ReVS3Te (Pmn21)

This crystal was modelled from WVS3Te (Pmn21; itself made from WS2 by substitution) by replacing W by Re.

How was it computed?
The geometry is from PBE+D3(BJ) (VASP, 500 eV cutoff) under symmetry constraints.

Computing times, on virtual CPUs of a shared server
Method | k-points | One run
PBE+D3(BJ) (VASP) | 11×6×3 | 3.5 min on 4 CPUs
One run is the wall time to compute the 12-atom cell from scratch, at fixed geometry with those k-points, plus any analysis of its bands, orbitals and charges, which differs between methods.

Spin-orbit coupling is left out of the properties listed below, though the crystal holds Re and Te. The formation energy's elemental references include the S8 molecule.

Where are the atoms?
The crystal is orthorhombic (Pmn21). Its primitive cell in POSCAR format:
ReVS3Te
1.0
3.1831 0 0
0 5.5001 0
0 0 12.5094
S V Te Re
6 2 2 2
Direct
0.5 0.5758 0.3775
0 0.4242 0.8775
0.5 0.5802 0.1351
0 0.4198 0.6351
0 0.0924 0.3716
0.5 0.9076 0.8716
0.5 0.5749 0.7553
0 0.4251 0.2553
0 0.0877 0.1034
0.5 0.9123 0.6034
0 0.0923 0.757
0.5 0.9077 0.257

V has 5 S at 2.34 to 2.36 and 1 Te at 2.66 Å; Re has 4 S at 2.36 to 2.37 and 2 Te at 2.68 Å.

What does the calculation predict?
Property | PBE+D3(BJ)
Band gap (eV) | 0.27
Formation energy (eV/atom) | −0.721
Volume per atom (Å³) | 18.25

Local-orbital optB88-vdW in the program CP2K disagrees on the volume per atom, giving 19.72 Å³.